Relaxed structures: AlBN2

In AlBN2, every Al atom was replaced by Sc, In or Sb. Each began in the structure of AlBN2, and the atoms and the lattice relaxed within its symmetry.

InBN2 (P-62m), unstable to distortion according to a learned potential, relaxed in rev-vdW-DF2 (VASP):
{"group": "P-62m", "cell": {"a": 5.272, "c": 6.194}, "sites": [["B", "1a", 0, 0, 0], ["B", "2d", "1/3", "2/3", 0.5], ["In", "1b", 0, 0, 0.5], ["In", "2c", "1/3", "2/3", 0], ["N", "3f", 0, 0.7346, 0], ["N", "3g", 0, 0.4163, 0.5]]}
